HfVMn (Imma)

HfVMn was built from ZrVMn (Imma; itself made from ZrMo2 by substitution) by replacing Zr by Hf.

Method
PBE: plane-wave DFT (GPAW), gave the structure
MACE-MPA-0: machine-learned potential, relaxed for itself
r2SCAN: meta-GGA DFT (VASP), at the PBE geometry
PBEsol: plane-wave DFT (Quantum ESPRESSO), relaxed for itself

Computing times, on virtual CPUs of a shared server
Method | k-points | One run
PBE (GPAW) | 11×11×11 | 2.7 min on 8 CPUs
PBEsol (Quantum ESPRESSO) | 11×11×11 | not given
r2SCAN (VASP) | 11×11×11 | not given
MACE-MPA-0 | n/a | under 1 s on 1 CPU
One run is the wall time to compute the 6-atom cell from scratch, at fixed geometry with those k-points, plus any analysis of its bands, orbitals and charges, which differs between methods.

The density of states is a broadened average over interpolated bands, and can be 20% or more from the value at the Fermi level itself. The properties listed below are for a state with no moment on Mn. The formation energy's elemental references include antiferromagnetic fcc Mn.

Structure
The crystal is orthorhombic (Imma). Its primitive cell in JSON:
{"lattice_angstrom": [[-2.5177, 2.5675, 3.528], [2.5177, -2.5675, 3.528], [2.5177, 2.5675, -3.528]], "species": ["V", "V", "Mn", "Mn", "Hf", "Hf"], "fractional": [[0.5, 0.0, 0.5], [0.0, 0.0, 0.0], [0.5, 0.0, 0.0], [0.5, 0.5, 0.5], [0.128, 0.378, 0.75], [0.872, 0.622, 0.25]]}

Properties
Method | Formation energy (eV/atom) | Volume per atom (Å³) | Bulk modulus (GPa) | Density of states at E_F (states/eV per atom)
PBE | −0.253 | 15.20 | n/a | 0.66
MACE-MPA-0 | −0.273 | 15.21 | 189 | n/a
r2SCAN | n/a | n/a | n/a | 0.58
PBEsol | −0.260 | 14.58 | n/a | 0.67

It has no band gap in PBE, and the states at the Fermi level are mainly Mn d and V d.

Stability
At 0 K, MACE-MPA-0 finds no imaginary vibration in a supercell of 48 atoms.